Computed properties of Sc2Ag2Cu2MgIn (P-4m2)

Sc2Ag2Cu2MgIn was modelled from ScAgCuIn (F-43m) by making a 1 + 1 superlattice of In and Ga (001) planes, then replacing Ga by Mg.

The DFT code relaxed the cell in r2SCAN, with the DFT code's soft PAW datasets, plane waves to 500 eV, Gaussian smearing of 0.1 eV. A copy was also relaxed with the hybrid HSE06, PBEsol and the machine-learned potential PET-MAD-S 1.6.

Computing times, on virtual CPUs of a shared AMD EPYC server
Method | k-points | One run
r2SCAN | 8×8×6 | 98 s on 1 CPU
PBEsol | 8×8×6 | 67 s on 1 CPU
r2SCAN+SOC | 8×8×6 | 2 min on 2 CPUs
HSE06 | 7×7×5 | 64 s on 6 CPUs
PET-MAD-S 1.6 | n/a | under 1 s on 1 CPU
One run is the wall time to compute the 8-atom cell from scratch, at fixed geometry with those k-points, plus any analysis of its bands, orbitals and charges, which differs between methods.

HSE06 tends to make a metal's bands too wide and its moments too large, so a GGA is often nearer to measurement. The density of states is a broadened average over interpolated bands, and can be 20% or more from the value at the Fermi level itself.

The crystal is tetragonal (P-4m2). Its primitive cell in extended XYZ format, in Å:
8
Lattice="4.6055 0 0 0 4.6055 0 0 0 6.6365" pbc="T T T"
Sc 0 0 0
Sc 2.303 2.303 3.318
Cu 2.303 0 1.624
Cu 0 2.303 5.013
Ag 0 2.303 1.6
Ag 2.303 0 5.037
Mg 2.303 2.303 0
In 0 0 3.318

Property | r2SCAN | HSE06 | PBEsol | PET-MAD-S 1.6
Formation energy (eV/atom) | −0.270 | −0.279 | −0.278 | −0.263
Volume per atom (Å³) | 17.60 | 17.96 | 17.19 | 17.75
Bulk modulus (GPa) | 92 | 85 | 95 | 85
Density of states at E_F (states/eV per atom) | 0.51 | 0.46 | 0.55 | n/a
Shear modulus (GPa) | 37 | n/a | 37 | 30
Debye temperature from elasticity (K) | 302 | n/a | 299 | 273
Highest phonon at Γ (cm⁻¹) | n/a | 257 | 269 | 252

It has no band gap in r2SCAN. It has none in HSE06 either.

At 0 K, PBEsol finds no imaginary vibration at the zone centre.